Relaxed structures: MgNb2Rh3

Films of MgNb2Rh3 were cut with (110) or (101) faces. Each has the bulk's composition, and bare surfaces. Indices refer to the conventional cell of the ordered crystal (P4/mmm). On the tetragonal axes of the simpler crystal in which Mg and Nb aren't told apart, (110) is of the type {110} and (101) is of the type {301}. The in-plane lattice was held at the bulk's, and all atoms relaxed.

The (110) surface of MgNb2Rh3 (P4/mmm), 8.2 Å film, relaxed in r2SCAN:
24
Lattice="10.7447 0 0 0 4.1492 0 0 0 19.1726" pbc="T T F"
Mg 0 2.075 6.149
Rh 2.002 0 6.432
Rh 8.742 0 6.432
Rh 5.372 0 6.687
Nb 3.501 2.075 6.677
Nb 7.243 2.075 6.677
Mg 0 0 8.397
Rh 1.632 2.075 8.485
Rh 9.113 2.075 8.485
Nb 3.424 0 8.645
Nb 7.321 0 8.645
Rh 5.372 2.075 8.6
Nb 3.424 2.075 10.527
Nb 7.321 2.075 10.527
Rh 5.372 0 10.572
Rh 1.632 0 10.688
Rh 9.113 0 10.688
Mg 0 2.075 10.776
Nb 3.501 0 12.495
Nb 7.243 0 12.495
Rh 5.372 2.075 12.485
Rh 2.002 2.075 12.741
Rh 8.742 2.075 12.741
Mg 0 0 13.024

The (110) surface of MgNb2Rh3 (P4/mmm), 8.2 Å film, relaxed in PBEsol:
24
Lattice="10.755 0 0 0 4.1151 0 0 0 19.1726" pbc="T T F"
Mg 0 2.058 6.158
Rh 2.004 0 6.458
Rh 8.751 0 6.458
Rh 5.377 0 6.709
Nb 3.51 2.058 6.704
Nb 7.245 2.058 6.704
Mg 0 0 8.405
Rh 1.646 2.058 8.499
Rh 9.109 2.058 8.499
Rh 5.377 2.058 8.61
Nb 3.435 0 8.652
Nb 7.32 0 8.652
Nb 3.435 2.058 10.52
Nb 7.32 2.058 10.52
Rh 5.377 0 10.562
Rh 1.646 0 10.674
Rh 9.109 0 10.674
Mg 0 2.058 10.767
Nb 3.51 0 12.468
Nb 7.245 0 12.468
Rh 5.377 2.058 12.464
Rh 2.004 2.058 12.715
Rh 8.751 2.058 12.715
Mg 0 0 13.015

The (101) surface of MgNb2Rh3 (P4/mmm), 11.2 Å film, relaxed in r2SCAN:
24
Lattice="11.1381 0 0 0 2.9339 0 0 0 23.3157" pbc="T T F"
Rh 1.763 1.467 6.543
Nb 7.004 0 6.757
Mg 10.632 0 7.298
Rh 4.84 1.467 7.388
Nb 2.75 0 8.256
Rh 8.503 1.467 8.297
Nb 6.251 0 9.227
Rh 0.81 1.467 9.337
Mg 9.752 0 10.202
Rh 3.841 1.467 10.219
Rh 7.633 1.467 11.141
Nb 1.804 0 11.444
Nb 5.536 0 11.871
Rh 10.845 1.467 12.174
Mg 8.726 0 13.114
Rh 3.499 1.467 13.096
Rh 6.529 1.467 13.978
Nb 1.089 0 14.089
Rh 9.975 1.467 15.019
Nb 4.59 0 15.06
Rh 2.5 1.467 15.928
Mg 7.846 0 16.018
Nb 0.336 0 16.558
Rh 5.577 1.467 16.772

The (101) surface of MgNb2Rh3 (P4/mmm), 11.2 Å film, relaxed in PBEsol:
24
Lattice="11.1416 0 0 0 2.9098 0 0 0 23.3157" pbc="T T F"
Rh 1.743 1.455 6.6
Nb 6.957 0 6.777
Mg 10.595 0 7.309
Rh 4.808 1.455 7.423
Nb 2.736 0 8.312
Rh 8.448 1.455 8.321
Nb 6.224 0 9.254
Rh 0.781 1.455 9.352
Mg 9.738 0 10.208
Rh 3.872 1.455 10.249
Rh 7.624 1.455 11.144
Nb 1.799 0 11.427
Nb 5.544 0 11.888
Rh 10.859 1.455 12.171
Mg 8.746 0 13.108
Rh 3.47 1.455 13.066
Rh 6.561 1.455 13.964
Nb 1.119 0 14.062
Nb 4.606 0 15.004
Rh 10.036 1.455 14.995
Rh 2.534 1.455 15.892
Mg 7.889 0 16.007
Nb 0.385 0 16.539
Rh 5.599 1.455 16.716
